Relaxed structures: Hf3N4

The amount of Mn in Hf3N4 was varied, by putting it in place of one Hf atom in cells of 56, 28 and 14 atoms. In each cell the atoms and the lattice relaxed.

Hf3N4 (I-43d), relaxed in PBEsol (our DFT code):
{"group": "I-43d", "cell": {"a": 6.651}, "sites": [["Hf", "12b", 0, 0.25, 0.875], ["N", "16c", 0.0697, 0.4303, 0.5697]]}

Mn substituting for Hf in Hf3N4 (I-43d), 4.17% Mn, spin-polarized, relaxed in PBEsol (our DFT code):
{"group": "I-4", "cell": {"a": 9.391, "c": 13.308}, "sites": [["Hf", "2b", 0, 0, 0.5], ["Hf", "2c", 0, 0.5, 0.25], ["Hf", "2d", 0, 0.5, 0.75], ["Hf", "8g", 0.0583, 0.3048, 0.939], ["Hf", "8g", 0.0584, 0.3132, 0.4377], ["Hf", "8g", 0.0614, 0.8181, 0.1857], ["Hf", "8g", 0.0643, 0.8101, 0.6847], ["Hf", "8g", 0.2499, 0.25, 0.6272], ["Mn", "2a", 0, 0, 0], ["N", "8g", 0.0545, 0.3728, 0.0972], ["N", "8g", 0.0549, 0.8748, 0.3475], ["N", "8g", 0.0569, 0.3739, 0.5964], ["N", "8g", 0.0571, 0.8723, 0.8419], ["N", "8g", 0.1196, 0.8182, 0.0229], ["N", "8g", 0.1236, 0.3058, 0.7789], ["N", "8g", 0.1275, 0.308, 0.2802], ["N", "8g", 0.1294, 0.8059, 0.5266]]}

Mn substituting for Hf in Hf3N4 (I-43d), 8.33% Mn, spin-polarized, relaxed in PBEsol (our DFT code):
{"group": "P-4", "cell": {"a": 6.625, "c": 6.671}, "sites": [["Hf", "1c", 0.5, 0.5, 0], ["Hf", "2g", 0, 0.5, 0.2398], ["Hf", "4h", 0.121, 0.2464, 0.8648], ["Hf", "4h", 0.2511, 0.6401, 0.6214], ["Mn", "1b", 0, 0, 0.5], ["N", "4h", 0.0583, 0.3061, 0.5436], ["N", "4h", 0.0724, 0.1851, 0.1821], ["N", "4h", 0.1818, 0.5652, 0.9366], ["N", "4h", 0.3163, 0.5729, 0.3067]]}

Mn substituting for Hf in Hf3N4 (I-43d), 8.33% Mn, spin-polarized, relaxed in r2SCAN (VASP):
{"group": "P-4", "cell": {"a": 6.666, "c": 6.713}, "sites": [["Hf", "1c", 0.5, 0.5, 0], ["Hf", "2g", 0, 0.5, 0.2381], ["Hf", "4h", 0.1214, 0.2465, 0.8646], ["Hf", "4h", 0.2512, 0.6426, 0.6205], ["Mn", "1b", 0, 0, 0.5], ["N", "4h", 0.0568, 0.3044, 0.5474], ["N", "4h", 0.0691, 0.1906, 0.1754], ["N", "4h", 0.1861, 0.561, 0.9313], ["N", "4h", 0.3116, 0.5688, 0.3096]]}

Mn substituting for Hf in Hf3N4 (I-43d), 16.7% Mn, spin-polarized, relaxed in PBEsol (our DFT code):
14
Lattice="-3.2164 3.2014 3.2981 3.2169 -3.202 3.2992 3.5241 3.5097 -3.2987" pbc="T T T"
Hf 2.56 3.278 -1.653
N 3.849 -0.244 0.439
N 3.041 3.912 0.435
N 1.498 1.487 1.179
Mn 3.447 1.819 1.417
Hf 1.116 3.577 1.646
N 1.216 -1.056 1.92
N -1.067 4.403 1.918
Hf 3.291 -1.529 2.474
N 3.732 0.535 2.856
N 3.16 3.117 2.854
Hf 1.504 0.709 3.243
Hf -1.355 2.635 3.241
N 1.868 -1.342 4.477

Mn substituting for Hf in Hf3N4 (I-43d), 16.7% Mn, spin-polarized, relaxed in r2SCAN (VASP):
14
Lattice="-3.2499 3.2418 3.3033 3.2548 -3.2345 3.301 3.5687 3.5534 -3.2957" pbc="T T T"
Hf 2.6 3.31 -1.681
N 3.869 -0.092 0.446
N 1.542 1.536 1.266
Mn 3.503 1.705 1.444
Hf 1.184 3.632 1.639
N 1.25 -1.084 1.904
N -1.117 4.48 1.888
Hf 3.337 -1.556 2.452
N 3.737 0.489 2.907
N 3.259 3.204 2.883
Hf -1.361 2.678 3.222
Hf 1.5 0.624 3.257
N -0.5 0.522 3.676
N 1.868 -1.372 4.512
